Relaxed structures: Sr2AgCuS2F2

In Sr2AgCuS2F2, every Sr atom was replaced by Ca or Pb. Each began in the structure of Sr2AgCuS2F2, and the atoms and the lattice relaxed within its symmetry.

Sr2AgCuS2F2 (P-4m2), unstable to distortion according to a learned potential, relaxed in PBEsol (GPAW):
{"group": "P-4m2", "cell": {"a": 3.979, "c": 8.756}, "sites": [["Ag", "1a", 0, 0, 0], ["Cu", "1b", 0.5, 0.5, 0], ["F", "1c", 0.5, 0.5, 0.5], ["F", "1d", 0, 0, 0.5], ["S", "2g", 0, 0.5, 0.8213], ["Sr", "2g", 0, 0.5, 0.3362]]}

Sr2AgCuS2F2 (P-4m2), unstable to distortion according to a learned potential, relaxed in r2SCAN (VASP):
{"group": "P-4m2", "cell": {"a": 4.01, "c": 8.904}, "sites": [["Ag", "1a", 0, 0, 0], ["Cu", "1b", 0.5, 0.5, 0], ["F", "1c", 0.5, 0.5, 0.5], ["F", "1d", 0, 0, 0.5], ["S", "2g", 0, 0.5, 0.8209], ["Sr", "2g", 0, 0.5, 0.338]]}

Sr2AgCuS2F2 (P-4m2), unstable to distortion according to a learned potential, relaxed in optB88-vdW (VASP):
{"group": "P-4m2", "cell": {"a": 4.024, "c": 8.89}, "sites": [["Ag", "1a", 0, 0, 0], ["Cu", "1b", 0.5, 0.5, 0], ["F", "1c", 0.5, 0.5, 0.5], ["F", "1d", 0, 0, 0.5], ["S", "2g", 0, 0.5, 0.8171], ["Sr", "2g", 0, 0.5, 0.3374]]}

Sr2AgCuS2F2 (P-4m2), unstable to distortion according to a learned potential, relaxed in AM05 (SIESTA):
{"group": "P-4m2", "cell": {"a": 3.992, "c": 8.745}, "sites": [["Ag", "1a", 0, 0, 0], ["Cu", "1b", 0.5, 0.5, 0], ["F", "1c", 0.5, 0.5, 0.5], ["F", "1d", 0, 0, 0.5], ["S", "2g", 0, 0.5, 0.8204], ["Sr", "2g", 0, 0.5, 0.3358]]}

Ca2AgCuS2F2 (P-4m2), unstable to distortion according to a learned potential, relaxed in PBEsol (GPAW):
{"group": "P-4m2", "cell": {"a": 3.828, "c": 8.553}, "sites": [["Ag", "1a", 0, 0, 0], ["Ca", "2g", 0, 0.5, 0.3459], ["Cu", "1b", 0.5, 0.5, 0], ["F", "1c", 0.5, 0.5, 0.5], ["F", "1d", 0, 0, 0.5], ["S", "2g", 0, 0.5, 0.8064]]}

Ca2AgCuS2F2 (P-4m2), unstable to distortion according to a learned potential, relaxed in r2SCAN (VASP):
{"group": "P-4m2", "cell": {"a": 3.849, "c": 8.714}, "sites": [["Ag", "1a", 0, 0, 0], ["Ca", "2g", 0, 0.5, 0.3476], ["Cu", "1b", 0.5, 0.5, 0], ["F", "1c", 0.5, 0.5, 0.5], ["F", "1d", 0, 0, 0.5], ["S", "2g", 0, 0.5, 0.8064]]}

Ca2AgCuS2F2 (P-4m2), unstable to distortion according to a learned potential, relaxed in optB88-vdW (VASP):
{"group": "P-4m2", "cell": {"a": 3.857, "c": 8.721}, "sites": [["Ag", "1a", 0, 0, 0], ["Ca", "2g", 0, 0.5, 0.3473], ["Cu", "1b", 0.5, 0.5, 0], ["F", "1c", 0.5, 0.5, 0.5], ["F", "1d", 0, 0, 0.5], ["S", "2g", 0, 0.5, 0.8024]]}

Ca2AgCuS2F2 (P-4m2), unstable to distortion according to a learned potential, relaxed in AM05 (SIESTA):
{"group": "P-4m2", "cell": {"a": 3.837, "c": 8.546}, "sites": [["Ag", "1a", 0, 0, 0], ["Ca", "2g", 0, 0.5, 0.3452], ["Cu", "1b", 0.5, 0.5, 0], ["F", "1c", 0.5, 0.5, 0.5], ["F", "1d", 0, 0, 0.5], ["S", "2g", 0, 0.5, 0.8053]]}

Pb2AgCuS2F2 (P-4m2), unstable to distortion according to a learned potential, relaxed in PBEsol (GPAW):
{"group": "P-4m2", "cell": {"a": 3.96, "c": 8.912}, "sites": [["Ag", "1a", 0, 0, 0], ["Cu", "1b", 0.5, 0.5, 0], ["F", "1c", 0.5, 0.5, 0.5], ["F", "1d", 0, 0, 0.5], ["Pb", "2g", 0, 0.5, 0.3272], ["S", "2g", 0, 0.5, 0.8228]]}

Pb2AgCuS2F2 (P-4m2), unstable to distortion according to a learned potential, relaxed in optB88-vdW (VASP):
{"group": "P-4m2", "cell": {"a": 4.017, "c": 9.09}, "sites": [["Ag", "1a", 0, 0, 0], ["Cu", "1b", 0.5, 0.5, 0], ["F", "1c", 0.5, 0.5, 0.5], ["F", "1d", 0, 0, 0.5], ["Pb", "2g", 0, 0.5, 0.3297], ["S", "2g", 0, 0.5, 0.8204]]}

Pb2AgCuS2F2 (P-4m2), unstable to distortion according to a learned potential, relaxed in AM05 (SIESTA):
{"group": "P-4m2", "cell": {"a": 3.98, "c": 8.906}, "sites": [["Ag", "1a", 0, 0, 0], ["Cu", "1b", 0.5, 0.5, 0], ["F", "1c", 0.5, 0.5, 0.5], ["F", "1d", 0, 0, 0.5], ["Pb", "2g", 0, 0.5, 0.326], ["S", "2g", 0, 0.5, 0.8227]]}

Ca2AgCuS2F2 (P-4m2), held on the lattice of Sr2AgCuS2F2, relaxed in HSE06 (VASP):
{"group": "P-4m2", "cell": {"a": 4.029, "c": 8.928}, "sites": [["Ag", "1a", 0, 0, 0], ["Ca", "2g", 0, 0.5, 0.3523], ["Cu", "1b", 0.5, 0.5, 0], ["F", "1c", 0.5, 0.5, 0.5], ["F", "1d", 0, 0, 0.5], ["S", "2g", 0, 0.5, 0.8133]]}

Ca2AgCuS2F2 (P-4m2), held on the lattice of Sr2AgCuS2F2, relaxed in PBEsol (GPAW):
{"group": "P-4m2", "cell": {"a": 3.979, "c": 8.756}, "sites": [["Ag", "1a", 0, 0, 0], ["Ca", "2g", 0, 0.5, 0.3498], ["Cu", "1b", 0.5, 0.5, 0], ["F", "1c", 0.5, 0.5, 0.5], ["F", "1d", 0, 0, 0.5], ["S", "2g", 0, 0.5, 0.8132]]}

Ca2AgCuS2F2 (P-4m2), held on the lattice of Sr2AgCuS2F2, relaxed in r2SCAN (VASP):
{"group": "P-4m2", "cell": {"a": 4.01, "c": 8.905}, "sites": [["Ag", "1a", 0, 0, 0], ["Ca", "2g", 0, 0.5, 0.3519], ["Cu", "1b", 0.5, 0.5, 0], ["F", "1c", 0.5, 0.5, 0.5], ["F", "1d", 0, 0, 0.5], ["S", "2g", 0, 0.5, 0.812]]}

Ca2AgCuS2F2 (P-4m2), held on the lattice of Sr2AgCuS2F2, relaxed in optB88-vdW (VASP):
{"group": "P-4m2", "cell": {"a": 4.024, "c": 8.889}, "sites": [["Ag", "1a", 0, 0, 0], ["Ca", "2g", 0, 0.5, 0.3517], ["Cu", "1b", 0.5, 0.5, 0], ["F", "1c", 0.5, 0.5, 0.5], ["F", "1d", 0, 0, 0.5], ["S", "2g", 0, 0.5, 0.8078]]}

Ca2AgCuS2F2 (P-4m2), held on the lattice of Sr2AgCuS2F2, relaxed in AM05 (SIESTA):
{"group": "P-4m2", "cell": {"a": 3.993, "c": 8.745}, "sites": [["Ag", "1a", 0, 0, 0], ["Ca", "2g", 0, 0.5, 0.3491], ["Cu", "1b", 0.5, 0.5, 0], ["F", "1c", 0.5, 0.5, 0.5], ["F", "1d", 0, 0, 0.5], ["S", "2g", 0, 0.5, 0.812]]}
